Crystal record: SnMoNi6 (Pmm2)

SnMoNi6 was built from MoNi3 (Pmmn) by making a 1 + 1 superlattice of Mo and Sn (010) planes.

How was it computed?
PBEsol: plane-wave DFT (VASP), gave the structure
PET-OMat-S: machine-learned potential, relaxed for itself
r2SCAN: meta-GGA DFT (VASP), relaxed for itself

Computing times, on virtual CPUs of a shared server
Method | k-points | One run
PBEsol (VASP) | 8×8×7 | 98 s on 2 CPUs
r2SCAN (VASP) | 8×8×7 | 3.7 min on 6 CPUs
PET-OMat-S | n/a | under 1 s on 1 CPU
One run is the wall time to compute the 8-atom cell from scratch, at fixed geometry with those k-points, plus any analysis of its bands, orbitals and charges, which differs between methods.

The density of states is a broadened average over interpolated bands, and can be 20% or more from the value at the Fermi level itself. The properties listed below are for a state with no moment on Ni.

Where are the atoms?
The crystal is orthorhombic (Pmm2). Its primitive cell in fractional coordinates:
a, b, c = 4.191, 4.45, 5.108 Å; α, β, γ = 90°, 90°, 90°
Ni 0.5 0.8339 0.2411
Ni 0 0.1574 0.2427
Ni 0.5 0.3316 0
Ni 0 0.686 0.5
Ni 0 0.1574 0.7573
Ni 0.5 0.8339 0.7589
Sn 0.5 0.3368 0.5
Mo 0 0.6628 0

What does the calculation predict?
Method | Formation energy (eV/atom) | Volume per atom (Å³) | Bulk modulus (GPa) | Density of states within 0.4 eV of E_F (states/eV per atom)
PBEsol | −0.135 | 11.91 | n/a | 0.84
PET-OMat-S | −0.107 | 12.35 | 193 | n/a
r2SCAN | −0.058 | 12.03 | n/a | 0.80

It has no band gap in PBEsol, and the states at the Fermi level are mainly Ni d.

What is known of its stability?
At 0 K, PET-OMat-S finds no imaginary vibration in a supercell of 64 atoms.